VMn2 (P-3m1)

VMn2 was derived from VCr2 (P-3m1; itself made from Cr by substitution) by replacing Cr by Mn.

Method
The geometry is from PBEsol (VASP, 500 eV cutoff) under symmetry constraints. Values from the machine-learned potential PET-OMat-S follow a separate relaxation.

Computing times, on virtual CPUs of a shared server
Method | k-points | One run
PBEsol (VASP) | 16×16×7 | 79 s on 1 CPU
revTPSS (VASP) | 16×16×7 | 8.9 min on 1 CPU
PET-OMat-S | n/a | under 1 s on 1 CPU
One run is the wall time to compute the 3-atom cell from scratch, at fixed geometry with those k-points, plus any analysis of its bands, orbitals and charges, which differs between methods.

A machine-learned potential finds that this structure, once disturbed, distorts and gains at least 154 meV per atom. The density of states is a broadened average over interpolated bands, and can be 20% or more from the value at the Fermi level itself. The properties listed below are for a state with no moment on Mn. The formation energy's elemental references include antiferromagnetic fcc Mn. The Fermi velocity is from interpolated bands, which at times puts it 10 to 20% too low.

Structure
The crystal is trigonal (P-3m1). Its primitive cell in JSON:
{"lattice_angstrom": [[2.5068, 0.0, 0.0], [-1.2534, 2.171, 0.0], [0.0, 0.0, 6.2157]], "species": ["V", "Mn", "Mn"], "fractional": [[0.0, 0.0, 0.0], [0.6667, 0.3333, 0.3497], [0.3333, 0.6667, 0.6503]]}

Properties
Formation energy (eV/atom): PBEsol gives 0.080, PET-OMat-S gives 0.081
Volume per atom (Å³): PBEsol gives 11.28, PET-OMat-S gives 11.69
Density of states at E_F (states/eV per atom): PBEsol gives 1.20
Mean Fermi velocity (10⁵ m/s): PBEsol gives 3.3

It has no band gap in PBEsol, and the states at the Fermi level are mainly Mn d and V d.

Stability
At 0 K, PET-OMat-S finds it unstable against strain. In PBEsol it is unstable against its elements.